Relaxed structures: Na2CoSe2

In Na2CoSe2, one Co atom in 6 was replaced by Li, Cr or Au. All runs used one cell of 30 atoms, in which the atoms and the lattice relaxed.

Na2CoSe2 (Ibam), spin-polarized, not the ground state, relaxed in PBEsol:
{"group": "Ibam", "cell": {"a": 6.398, "b": 11.897, "c": 5.717}, "sites": [["Co", "4a", 0, 0, 0.25], ["Na", "8j", 0.1712, 0.3588, 0.5], ["Se", "8j", 0.2076, 0.1131, 0.5]]}

Na2CoSe2 (Ibam), spin-polarized, not the ground state, relaxed in r2SCAN:
{"group": "Ibam", "cell": {"a": 6.641, "b": 11.772, "c": 5.895}, "sites": [["Co", "4b", 0, 0.5, 0.25], ["Na", "8j", 0.1591, 0.1407, 0], ["Se", "8j", 0.2145, 0.387, 0]]}

Li substituting for Co in Na2CoSe2 (Ibam), 1 in 6, spin-polarized, not the ground state, relaxed in PBEsol:
{"group": "C2", "cell": {"a": 8.644, "b": 11.884, "c": 13.265, "beta": 103.49}, "sites": [["Co", "2b", 0, 0.2483, 0.5], ["Co", "4c", 0.1604, 0.2493, 0.3346], ["Co", "4c", 0.1785, 0.7509, 0.8263], ["Li", "2a", 0, 0.7501, 0], ["Na", "4c", 0.0218, 0.3962, 0.1377], ["Na", "4c", 0.0326, 0.6062, 0.6387], ["Na", "4c", 0.1244, 0.8892, 0.1842], ["Na", "4c", 0.147, 0.109, 0.695], ["Na", "4c", 0.1953, 0.8893, 0.4708], ["Na", "4c", 0.2105, 0.1104, 0.9756], ["Se", "4c", 0.0449, 0.6386, 0.1617], ["Se", "4c", 0.0608, 0.3601, 0.6522], ["Se", "4c", 0.102, 0.1373, 0.1826], ["Se", "4c", 0.118, 0.8634, 0.6761], ["Se", "4c", 0.22, 0.1357, 0.4853], ["Se", "4c", 0.2285, 0.8651, 0.9776]]}

Li substituting for Co in Na2CoSe2 (Ibam), 1 in 6, spin-polarized, not the ground state, relaxed in r2SCAN:
{"group": "C2", "cell": {"a": 8.835, "b": 11.842, "c": 13.549, "beta": 103.34}, "sites": [["Co", "2b", 0, 0.2484, 0.5], ["Co", "4c", 0.1633, 0.2496, 0.3323], ["Co", "4c", 0.1699, 0.7508, 0.8327], ["Li", "2a", 0, 0.75, 0], ["Na", "4c", 0.022, 0.3957, 0.1341], ["Na", "4c", 0.0265, 0.606, 0.6385], ["Na", "4c", 0.1347, 0.8895, 0.1862], ["Na", "4c", 0.1487, 0.1077, 0.6969], ["Na", "4c", 0.1898, 0.8902, 0.4688], ["Na", "4c", 0.2032, 0.1111, 0.9705], ["Se", "4c", 0.0521, 0.638, 0.1621], ["Se", "4c", 0.0633, 0.3597, 0.6544], ["Se", "4c", 0.1041, 0.1375, 0.1799], ["Se", "4c", 0.1127, 0.8627, 0.6766], ["Se", "4c", 0.2253, 0.1367, 0.4868], ["Se", "4c", 0.231, 0.8655, 0.9816]]}

Cr substituting for Co in Na2CoSe2 (Ibam), 1 in 6, spin-polarized, not the ground state, relaxed in PBEsol:
{"group": "C2", "cell": {"a": 8.586, "b": 11.869, "c": 13.065, "beta": 102.17}, "sites": [["Co", "2b", 0, 0.2518, 0.5], ["Co", "4c", 0.1582, 0.7494, 0.8386], ["Co", "4c", 0.1685, 0.2505, 0.3355], ["Cr", "2a", 0, 0.7485, 0], ["Na", "4c", 0.0324, 0.6114, 0.6396], ["Na", "4c", 0.0367, 0.3856, 0.1444], ["Na", "4c", 0.1274, 0.1092, 0.6904], ["Na", "4c", 0.1428, 0.8945, 0.202], ["Na", "4c", 0.1826, 0.1073, 0.9712], ["Na", "4c", 0.1968, 0.8922, 0.475], ["Se", "4c", 0.053, 0.3655, 0.6527], ["Se", "4c", 0.0568, 0.6358, 0.148], ["Se", "4c", 0.1119, 0.8631, 0.6857], ["Se", "4c", 0.1195, 0.1376, 0.1805], ["Se", "4c", 0.2174, 0.86, 0.9888], ["Se", "4c", 0.2233, 0.1378, 0.4883]]}

Cr substituting for Co in Na2CoSe2 (Ibam), 1 in 6, spin-polarized, not the ground state, relaxed in r2SCAN (doubtful):
{"group": "C2", "cell": {"a": 8.895, "b": 11.734, "c": 13.425, "beta": 101.13}, "sites": [["Co", "2b", 0, 0.2498, 0.5], ["Co", "4c", 0.1712, 0.7469, 0.8337], ["Co", "4c", 0.1713, 0.2515, 0.3374], ["Cr", "2a", 0, 0.7552, 0], ["Na", "4c", 0.0233, 0.6126, 0.6351], ["Na", "4c", 0.0285, 0.3889, 0.1427], ["Na", "4c", 0.1377, 0.1136, 0.6959], ["Na", "4c", 0.1517, 0.8897, 0.2079], ["Na", "4c", 0.1808, 0.1012, 0.9689], ["Na", "4c", 0.1916, 0.8937, 0.4713], ["Se", "4c", 0.0554, 0.3678, 0.6535], ["Se", "4c", 0.0646, 0.6405, 0.1523], ["Se", "4c", 0.1061, 0.8642, 0.6806], ["Se", "4c", 0.11, 0.1337, 0.1807], ["Se", "4c", 0.227, 0.1396, 0.4912], ["Se", "4c", 0.238, 0.8536, 0.9942]]}

Au substituting for Co in Na2CoSe2 (Ibam), 1 in 6, spin-polarized, not the ground state, relaxed in PBEsol:
{"group": "C2", "cell": {"a": 8.676, "b": 11.876, "c": 13.212, "beta": 102.03}, "sites": [["Au", "2a", 0, 0.748, 0], ["Co", "2b", 0, 0.2489, 0.5], ["Co", "4c", 0.1682, 0.7501, 0.8293], ["Co", "4c", 0.17, 0.2496, 0.3304], ["Na", "4c", 0.0202, 0.392, 0.1408], ["Na", "4c", 0.0269, 0.6079, 0.6328], ["Na", "4c", 0.1323, 0.1079, 0.6908], ["Na", "4c", 0.1367, 0.8887, 0.1902], ["Na", "4c", 0.1964, 0.1161, 0.9698], ["Na", "4c", 0.1977, 0.8881, 0.4733], ["Se", "4c", 0.0519, 0.3606, 0.6513], ["Se", "4c", 0.0579, 0.633, 0.1703], ["Se", "4c", 0.1082, 0.8626, 0.6777], ["Se", "4c", 0.1117, 0.1364, 0.1802], ["Se", "4c", 0.218, 0.1357, 0.4826], ["Se", "4c", 0.2366, 0.8729, 0.9766]]}
